Crystal record: SnPb5SeTe3S2 (Pm)

SnPb5SeTe3S2 was modelled from SnGe5SeTe5 (Pm; itself made from GeTe by substitution) by replacing Ge by Pb, then replacing 40% of the Te by S in an ordered pattern.

Method
We optimised the atoms and lattice with plane-wave HSE06 in VASP, keeping the symmetry. For comparison we relaxed it with r2SCAN (VASP) and the machine-learned potential PET-OMat-S.

Computing times, on virtual CPUs of a shared Intel Xeon server
Method | k-points | One run
HSE06 (VASP) | 2×3×2 | 4.5 min on 16 CPUs
r2SCAN (VASP) | 4×6×3 | 4.3 min on 4 CPUs
r2SCAN-L (VASP) | 4×6×3 | 7.7 min on 2 CPUs
PET-OMat-S | n/a | under 1 s on 1 CPU
One run is the wall time to compute the 12-atom cell from scratch, at fixed geometry with those k-points, plus any analysis of its bands, orbitals and charges, which differs between methods. Semilocal runs correct the energies, forces and stresses of HSE06 (VASP) for a coarse k-mesh, and a single run's time leaves them out.

Spin-orbit coupling is left out of the properties listed below, though the crystal holds Pb and Te. The formation energy's elemental references include the S8 molecule. The HSE06 k-mesh is coarse, which can put its gap about 0.1 eV off.

Structure
data_SnPb5SeTe3S2
_symmetry_space_group_name_H-M 'Pm'
_symmetry_Int_Tables_number 6
_cell_length_a 7.745
_cell_length_b 4.411
_cell_length_c 11.343
_cell_angle_alpha 90
_cell_angle_beta 90.56
_cell_angle_gamma 90
loop_
_atom_site_label
_atom_site_fract_x
_atom_site_fract_y
_atom_site_fract_z
Pb1 0.024 0 0.0224
Pb2 0.6797 0 0.6755
Pb3 0.3598 0 0.3527
Pb4 0.4673 0.5 0.0115
Pb5 0.8118 0.5 0.3458
Se1 0.8393 0.5 0.8117
Sn1 0.1377 0.5 0.6795
Te1 0.3267 0 0.8237
Te2 0.0045 0 0.4981
Te3 0.6669 0 0.1596
S1 0.5106 0.5 0.474
S2 0.1717 0.5 0.1455

Properties
Property | HSE06 | r2SCAN | PET-OMat-S
Band gap (eV) | 0.43 | 0.32 | n/a
Formation energy (eV/atom) | −0.446 | −0.508 | −0.431
Volume per atom (Å³) | 32.29 | 32.30 | 32.98
Bulk modulus (GPa) | n/a | n/a | 27

In HSE06 the gap is indirect.

Stability
At 0 K, PET-OMat-S finds no imaginary vibration in a supercell of 24 atoms. Its HSE06 energy of mixing from SnPb5SeTe5 and SnPb5SeS5 in the Pm structure is +35 meV/atom.